Relaxed structures: ZrVF6

One point defect at a time was put into ZrVF6: V vacancy; Zr-on-V antisite; F interstitial. The perfect cell has 32 atoms. Its lattice was held, and the atoms relaxed.

ZrVF6 (I4/mmm), spin-polarized, relaxed in r2SCAN:
{"group": "I4/mmm", "cell": {"a": 5.755, "c": 8.137}, "sites": [["F", "4e", 0, 0, 0.2478], ["F", "8h", 0.2478, 0.2478, 0], ["V", "2b", 0, 0, 0.5], ["Zr", "2a", 0, 0, 0]]}

A neutral Zr-on-V antisite in ZrVF6 (I4/mmm), 32-atom cell, spin-polarized, relaxed in r2SCAN:
{"group": "I4/mmm", "cell": {"a": 8.138, "c": 16.273}, "sites": [["F", "4e", 0, 0, 0.1304], ["F", "4e", 0, 0, 0.3772], ["F", "8g", 0, 0.5, 0.125], ["F", "8i", 0, 0.252, 0], ["F", "8j", 0, 0.2518, 0.5], ["F", "16n", 0, 0.248, 0.2515], ["V", "2b", 0, 0, 0.5], ["V", "4d", 0, 0.5, 0.25], ["Zr", "2a", 0, 0, 0], ["Zr", "4c", 0, 0.5, 0], ["Zr", "4e", 0, 0, 0.2546]]}

A neutral Zr-on-V antisite in ZrVF6 (I4/mmm), 32-atom cell, spin-polarized, relaxed in PBEsol:
{"group": "I4/mmm", "cell": {"a": 8.077, "c": 16.146}, "sites": [["F", "4e", 0, 0, 0.1285], ["F", "4e", 0, 0, 0.3781], ["F", "8g", 0, 0.5, 0.1257], ["F", "8i", 0, 0.2516, 0], ["F", "8j", 0, 0.2492, 0.5], ["F", "16n", 0, 0.25, 0.2512], ["V", "2b", 0, 0, 0.5], ["V", "4d", 0, 0.5, 0.25], ["Zr", "2a", 0, 0, 0], ["Zr", "4c", 0, 0.5, 0], ["Zr", "4e", 0, 0, 0.2548]]}

A neutral Zr-on-V antisite in ZrVF6 (I4/mmm), 32-atom cell, spin-polarized, relaxed in r2SCAN+rVV10:
{"group": "I4/mmm", "cell": {"a": 8.116, "c": 16.229}, "sites": [["F", "4e", 0, 0, 0.1303], ["F", "4e", 0, 0, 0.3773], ["F", "8g", 0, 0.5, 0.1252], ["F", "8i", 0, 0.2519, 0], ["F", "8j", 0, 0.2515, 0.5], ["F", "16n", 0, 0.2483, 0.2514], ["V", "2b", 0, 0, 0.5], ["V", "4d", 0, 0.5, 0.25], ["Zr", "2a", 0, 0, 0], ["Zr", "4c", 0, 0.5, 0], ["Zr", "4e", 0, 0, 0.2546]]}

A neutral F interstitial in ZrVF6 (I4/mmm), 32-atom cell, spin-polarized, relaxed in r2SCAN:
{"group": "Fmm2", "cell": {"a": 11.509, "b": 11.509, "c": 16.273}, "sites": [["F", "4a", 0, 0, 0.0037], ["F", "8c", 0, 0.2238, 0.128], ["F", "8c", 0, 0.2238, 0.8796], ["F", "8d", 0.2388, 0, 0.3776], ["F", "8d", 0.2391, 0, 0.63], ["F", "16e", 0.1084, 0.139, 0.5038], ["F", "16e", 0.1259, 0.1244, 0.7534], ["F", "16e", 0.126, 0.1245, 0.2542], ["F", "16e", 0.1633, 0.1384, 0.0038], ["V", "8c", 0, 0.25, 0.7538], ["V", "8d", 0.2224, 0, 0.5038], ["Zr", "8c", 0, 0.2086, 0.0038], ["Zr", "8d", 0.25, 0, 0.2538]]}

A neutral F interstitial in ZrVF6 (I4/mmm), 32-atom cell, spin-polarized, relaxed in PBEsol:
{"group": "Fmm2", "cell": {"a": 11.423, "b": 11.423, "c": 16.146}, "sites": [["F", "4a", 0, 0, 0.0036], ["F", "8c", 0, 0.2245, 0.1288], ["F", "8c", 0, 0.2245, 0.8787], ["F", "8d", 0.2371, 0, 0.3784], ["F", "8d", 0.2372, 0, 0.6292], ["F", "16e", 0.1087, 0.1383, 0.5038], ["F", "16e", 0.1251, 0.1254, 0.7537], ["F", "16e", 0.1251, 0.1254, 0.2539], ["F", "16e", 0.1642, 0.138, 0.0038], ["V", "8c", 0, 0.25, 0.2538], ["V", "8d", 0.222, 0, 0.5038], ["Zr", "8c", 0, 0.2084, 0.0038], ["Zr", "8d", 0.25, 0, 0.7538]]}

A neutral F interstitial in ZrVF6 (I4/mmm), 32-atom cell, spin-polarized, relaxed in r2SCAN+rVV10:
{"group": "Fmm2", "cell": {"a": 11.478, "b": 11.478, "c": 16.229}, "sites": [["F", "4a", 0, 0, 0.0038], ["F", "8c", 0, 0.2231, 0.8794], ["F", "8c", 0, 0.2231, 0.1282], ["F", "8d", 0.2388, 0, 0.3778], ["F", "8d", 0.2389, 0, 0.6297], ["F", "16e", 0.1083, 0.1391, 0.5038], ["F", "16e", 0.1258, 0.1246, 0.2543], ["F", "16e", 0.1258, 0.1246, 0.7533], ["F", "16e", 0.1639, 0.1384, 0.0038], ["V", "8c", 0, 0.25, 0.7538], ["V", "8d", 0.2219, 0, 0.5038], ["Zr", "8c", 0, 0.2081, 0.0038], ["Zr", "8d", 0.25, 0, 0.2538]]}
